Crystal record: Hf2NiC (Cmcm)

The starting structure is a calculated one from the Alexandria database (agm005757690).

The geometry is from r2SCAN (our DFT code, 500 eV cutoff) under symmetry constraints. Single-point runs followed with the hybrid HSE06 (our DFT code). Values from PBEsol (our DFT code) and the machine-learned potential PET-OMat-S follow a separate relaxation.

Computing times, on virtual CPUs of a shared AMD EPYC server
Method | k-points | One run
r2SCAN (our DFT code) | 12×12×12 | 2.8 min on 2 CPUs
r2SCAN (VASP) | 12×12×12 | not given
PBEsol (our DFT code) | 12×12×12 | 86 s on 2 CPUs
r2SCAN+rVV10 (our DFT code) | 12×12×12 | 1.9 min on 2 CPUs
HSE06 (our DFT code) | 11×11×11 | 86 s on 16 CPUs
HISS (our DFT code) | 11×11×11 | 2 min on 16 CPUs
PET-OMat-S | n/a | under 1 s on 1 CPU
One run is the wall time to compute the 8-atom cell from scratch, at fixed geometry with those k-points, plus any analysis of its bands, orbitals and charges, which differs between methods.

The properties listed below are for a state with no moment on Ni. The formation energy's elemental references include diamond-cubic C. HSE06 tends to make a metal's bands too wide and its moments too large, so a GGA is often nearer to measurement. The density of states is a broadened average over interpolated bands, and can be 20% or more from the value at the Fermi level itself.

data_Hf2NiC
_symmetry_space_group_name_H-M 'Cmcm'
_symmetry_Int_Tables_number 63
_cell_length_a 3.342
_cell_length_b 20.29
_cell_length_c 3.394
_cell_angle_alpha 90
_cell_angle_beta 90
_cell_angle_gamma 90
loop_
_atom_site_label
_atom_site_fract_x
_atom_site_fract_y
_atom_site_fract_z
C1 0 0.1929 0.75
Ni1 0 0.5415 0.25
Hf1 0 0.0827 0.75
Hf2 0 0.696 0.25

At 0 K, PBEsol finds no imaginary vibration at the zone centre.

Property | Method and value
Formation energy (eV/atom) | r2SCAN gives −0.779, PBEsol gives −0.720, PET-OMat-S gives −0.724
Volume per atom (Å³) | r2SCAN gives 14.38, PBEsol gives 14.12, PET-OMat-S gives 14.49
Bulk modulus (GPa) | PBEsol gives 193, PET-OMat-S gives 179
Density of states at E_F (states/eV per atom) | r2SCAN gives 0.39, HSE06 gives 0.30, PBEsol gives 0.43
Shear modulus (GPa) | PBEsol gives 92, PET-OMat-S gives 92
Debye temperature from elasticity (K) | PBEsol gives 373, PET-OMat-S gives 373

It has no band gap in r2SCAN, and the states at the Fermi level are mainly Hf d and Ni d. It has none in HSE06 or HISS either.